Relaxed structures: CdHgZn2Se4

In CdHgZn2Se4, every Se atom was replaced by S or Te. Each began in the structure of CdHgZn2Se4, and the atoms and the lattice relaxed within its symmetry.

CdHgZn2Se4 (I-4), relaxed in r2SCAN+D3(BJ) (our DFT code):
{"group": "I-4", "cell": {"a": 5.903, "c": 11.61}, "sites": [["Cd", "2a", 0, 0, 0], ["Hg", "2c", 0, 0.5, 0.25], ["Se", "8g", 0.2201, 0.7481, 0.6242], ["Zn", "2b", 0, 0, 0.5], ["Zn", "2d", 0, 0.5, 0.75]]}

CdHgZn2Se4 (I-4), relaxed in LDA (CP2K):
{"group": "I-4", "cell": {"a": 5.842, "c": 11.53}, "sites": [["Cd", "2a", 0, 0, 0], ["Hg", "2c", 0, 0.5, 0.25], ["Se", "8g", 0.2207, 0.7484, 0.6243], ["Zn", "2b", 0, 0, 0.5], ["Zn", "2d", 0, 0.5, 0.75]]}

CdHgZn2S4 (I-4), relaxed in r2SCAN+D3(BJ) (our DFT code):
{"group": "I-4", "cell": {"a": 5.646, "c": 11.056}, "sites": [["Cd", "2a", 0, 0, 0], ["Hg", "2c", 0, 0.5, 0.25], ["S", "8g", 0.2174, 0.748, 0.6241], ["Zn", "2b", 0, 0, 0.5], ["Zn", "2d", 0, 0.5, 0.75]]}

CdHgZn2S4 (I-4), relaxed in LDA (CP2K):
{"group": "I-4", "cell": {"a": 5.586, "c": 10.974}, "sites": [["Cd", "2a", 0, 0, 0], ["Hg", "2c", 0, 0.5, 0.25], ["S", "8g", 0.2172, 0.7488, 0.6245], ["Zn", "2b", 0, 0, 0.5], ["Zn", "2d", 0, 0.5, 0.75]]}

CdHgZn2S4 (I-4), held on the lattice of CdHgZn2Se4, relaxed in HSE06 (our DFT code):
{"group": "I-4", "cell": {"a": 5.945, "c": 11.76}, "sites": [["Cd", "2a", 0, 0, 0], ["Hg", "2c", 0, 0.5, 0.25], ["S", "8g", 0.2224, 0.7487, 0.6244], ["Zn", "2b", 0, 0, 0.5], ["Zn", "2d", 0, 0.5, 0.75]]}

CdHgZn2S4 (I-4), held on the lattice of CdHgZn2Se4, relaxed in PBEsol (our DFT code):
{"group": "I-4", "cell": {"a": 5.887, "c": 11.623}, "sites": [["Cd", "2a", 0, 0, 0], ["Hg", "2c", 0, 0.5, 0.25], ["S", "8g", 0.2201, 0.7481, 0.6242], ["Zn", "2b", 0, 0, 0.5], ["Zn", "2d", 0, 0.5, 0.75]]}

CdHgZn2S4 (I-4), held on the lattice of CdHgZn2Se4, relaxed in r2SCAN (our DFT code):
{"group": "I-4", "cell": {"a": 5.934, "c": 11.681}, "sites": [["Cd", "2a", 0, 0, 0], ["Hg", "2c", 0, 0.5, 0.25], ["S", "8g", 0.2187, 0.7477, 0.624], ["Zn", "2b", 0, 0, 0.5], ["Zn", "2d", 0, 0.5, 0.75]]}

CdHgZn2S4 (I-4), held on the lattice of CdHgZn2Se4, relaxed in r2SCAN+D3(BJ) (our DFT code):
{"group": "I-4", "cell": {"a": 5.904, "c": 11.61}, "sites": [["Cd", "2a", 0, 0, 0], ["Hg", "2c", 0, 0.5, 0.25], ["S", "8g", 0.2186, 0.7478, 0.6241], ["Zn", "2b", 0, 0, 0.5], ["Zn", "2d", 0, 0.5, 0.75]]}

CdHgZn2S4 (I-4), held on the lattice of CdHgZn2Se4, relaxed in LDA (CP2K):
{"group": "I-4", "cell": {"a": 5.842, "c": 11.53}, "sites": [["Cd", "2a", 0, 0, 0], ["Hg", "2c", 0, 0.5, 0.25], ["S", "8g", 0.2181, 0.7489, 0.6245], ["Zn", "2b", 0, 0, 0.5], ["Zn", "2d", 0, 0.5, 0.75]]}
